Relaxed structures: Sn2PtSe6

Biaxial strain was applied to Sn2PtSe6 in the (001) plane. Positive strain is tensile. Indices refer to the conventional cell of the ordered crystal (C2/m). The atoms and the rest of the lattice relaxed, so that the only stress is the imposed one.

Sn2PtSe6 (C2/m), -2% biaxial strain in the (001) plane, relaxed in r2SCAN+rVV10 (VASP):
{"group": "C2/m", "cell": {"a": 13.449, "b": 3.723, "c": 8.958, "beta": 103.41}, "sites": [["Pt", "2c", 0, 0, 0.5], ["Se", "4i", 0.0328, 0.5, 0.3276], ["Se", "4i", 0.1334, 0, 0.0398], ["Se", "4i", 0.1871, 0, 0.6298], ["Sn", "4i", 0.1636, 0.5, 0.8346]]}

Sn2PtSe6 (C2/m), -2% biaxial strain in the (001) plane, relaxed in rev-vdW-DF2 (VASP):
{"group": "C2/m", "cell": {"a": 13.033, "b": 3.773, "c": 8.855, "beta": 100.29}, "sites": [["Pt", "2c", 0, 0, 0.5], ["Se", "4i", 0.0382, 0.5, 0.3257], ["Se", "4i", 0.1291, 0, 0.048], ["Se", "4i", 0.1901, 0, 0.6257], ["Sn", "4i", 0.1619, 0.5, 0.8356]]}

Sn2PtSe6 (C2/m), -1% biaxial strain in the (001) plane, relaxed in r2SCAN+rVV10 (VASP):
{"group": "C2/m", "cell": {"a": 13.586, "b": 3.761, "c": 8.888, "beta": 103.55}, "sites": [["Pt", "2c", 0, 0, 0.5], ["Se", "4i", 0.0313, 0.5, 0.327], ["Se", "4i", 0.1346, 0, 0.0404], ["Se", "4i", 0.1858, 0, 0.6284], ["Sn", "4i", 0.1639, 0.5, 0.8344]]}

Sn2PtSe6 (C2/m), -1% biaxial strain in the (001) plane, relaxed in rev-vdW-DF2 (VASP):
{"group": "C2/m", "cell": {"a": 13.166, "b": 3.811, "c": 8.781, "beta": 100.48}, "sites": [["Pt", "2c", 0, 0, 0.5], ["Se", "4i", 0.0368, 0.5, 0.3252], ["Se", "4i", 0.1302, 0, 0.0485], ["Se", "4i", 0.1888, 0, 0.6248], ["Sn", "4i", 0.1622, 0.5, 0.8355]]}

Sn2PtSe6 (C2/m), +1% biaxial strain in the (001) plane, relaxed in r2SCAN+rVV10 (VASP):
{"group": "C2/m", "cell": {"a": 13.858, "b": 3.837, "c": 8.72, "beta": 103.55}, "sites": [["Pt", "2c", 0, 0, 0.5], ["Se", "4i", 0.0279, 0.5, 0.3246], ["Se", "4i", 0.1373, 0, 0.0427], ["Se", "4i", 0.183, 0, 0.6243], ["Sn", "4i", 0.1647, 0.5, 0.8336]]}

Sn2PtSe6 (C2/m), +1% biaxial strain in the (001) plane, relaxed in rev-vdW-DF2 (VASP):
{"group": "C2/m", "cell": {"a": 13.431, "b": 3.888, "c": 8.612, "beta": 100.62}, "sites": [["Pt", "2c", 0, 0, 0.5], ["Se", "4i", 0.034, 0.5, 0.3235], ["Se", "4i", 0.1326, 0, 0.0506], ["Se", "4i", 0.1861, 0, 0.6217], ["Sn", "4i", 0.1627, 0.5, 0.8352]]}

Sn2PtSe6 (C2/m), +2% biaxial strain in the (001) plane, relaxed in r2SCAN+rVV10 (VASP):
{"group": "C2/m", "cell": {"a": 13.993, "b": 3.875, "c": 8.62, "beta": 103.45}, "sites": [["Pt", "2c", 0, 0, 0.5], ["Se", "4i", 0.0261, 0.5, 0.3228], ["Se", "4i", 0.1387, 0, 0.0444], ["Se", "4i", 0.1815, 0, 0.6216], ["Sn", "4i", 0.1652, 0.5, 0.8331]]}

Sn2PtSe6 (C2/m), +2% biaxial strain in the (001) plane, relaxed in rev-vdW-DF2 (VASP):
{"group": "C2/m", "cell": {"a": 13.564, "b": 3.927, "c": 8.514, "beta": 100.57}, "sites": [["Pt", "2c", 0, 0, 0.5], ["Se", "4i", 0.0324, 0.5, 0.3221], ["Se", "4i", 0.134, 0, 0.0521], ["Se", "4i", 0.1846, 0, 0.6195], ["Sn", "4i", 0.163, 0.5, 0.8349]]}

Sn2PtSe6 (C2/m), +2% biaxial strain in the (001) plane, other dimensions held, relaxed in r2SCAN+rVV10 (VASP):
{"group": "C2/m", "cell": {"a": 13.997, "b": 3.875, "c": 8.817, "beta": 103.79}, "sites": [["Pt", "2c", 0, 0, 0.5], ["Se", "4i", 0.0265, 0.5, 0.3267], ["Se", "4i", 0.1385, 0, 0.04], ["Se", "4i", 0.1816, 0, 0.6252], ["Sn", "4i", 0.1651, 0.5, 0.8329]]}

Sn2PtSe6 (C2/m), +2% biaxial strain in the (001) plane, other dimensions held, relaxed in rev-vdW-DF2 (VASP):
{"group": "C2/m", "cell": {"a": 13.565, "b": 3.927, "c": 8.706, "beta": 100.79}, "sites": [["Pt", "2c", 0, 0, 0.5], ["Se", "4i", 0.0324, 0.5, 0.3255], ["Se", "4i", 0.1339, 0, 0.0479], ["Se", "4i", 0.1846, 0, 0.6222], ["Sn", "4i", 0.1632, 0.5, 0.8342]]}
